Relaxed structures: Al3PAsSb

Films of Al3PAsSb with (010) faces were cut to different thicknesses. Each has the bulk's composition, and bare surfaces. Indices refer to the conventional cell of the ordered crystal (Cm). The in-plane lattice was held at the bulk's, and all atoms relaxed.

The (010) surface of Al3PAsSb (Cm), 4.1 Å film, relaxed in PBEsol:
12
Lattice="12.2188 0 0 -0.0012 5.754 0 0 0 15.0376" pbc="T T F"
Sb 12.193 1.696 5.984
As 4.135 1.677 6.316
P 8.109 1.677 6.505
Al 2.109 2.694 7.192
Al 10.081 2.662 7.262
Al 6.136 2.542 7.414
Al 0.026 5.419 7.623
Al 3.971 5.539 7.775
Al 8.218 5.571 7.845
P 1.999 4.554 8.533
As 10.244 4.554 8.722
Sb 6.083 4.573 9.054

The (010) surface of Al3PAsSb (Cm), 6.1 Å film, relaxed in PBEsol:
18
Lattice="12.2188 0 0 -0.0012 5.754 0 0 0 17.0752" pbc="T T F"
Sb 0.01 1.399 6.136
As 4.047 1.419 6.298
P 8.161 1.441 6.394
Al 6.145 2.492 6.903
Al 10.055 2.679 6.927
Al 2.129 2.758 6.945
Al 0.057 0.135 8.538
Al 3.906 0.319 8.538
Al 8.253 0.387 8.538
P 2.051 4.525 8.538
As 10.169 4.537 8.538
Sb 6.102 4.562 8.538
Al 10.055 2.679 10.148
Al 2.129 2.758 10.13
Al 6.145 2.492 10.173
P 8.161 1.441 10.682
As 4.047 1.419 10.777
Sb 0.01 1.399 10.939

The (010) surface of Al3PAsSb (Cm), 8.2 Å film, relaxed in PBEsol:
24
Lattice="12.2188 0 0 -0.0012 5.754 0 0 0 19.1128" pbc="T T F"
Sb 0.007 1.439 6.065
As 4.056 1.408 6.294
P 8.154 1.419 6.417
Al 6.144 2.431 7.017
Al 10.053 2.605 7.045
Al 2.131 2.666 7.075
Al 0.049 0.004 8.326
Al 3.927 0.208 8.435
Al 8.242 0.293 8.479
P 2.057 4.47 8.59
Sb 6.112 4.472 8.626
As 10.156 4.476 8.596
Sb 0.003 1.595 10.486
As 4.047 1.599 10.517
P 8.167 1.594 10.523
Al 2.132 3.17 10.634
Al 10.036 3.085 10.678
Al 6.158 2.881 10.787
Al 8.24 5.543 12.037
Al 0.034 5.308 12.096
Al 3.943 5.482 12.068
P 2.044 4.295 12.696
As 10.165 4.285 12.819
Sb 6.116 4.316 13.048
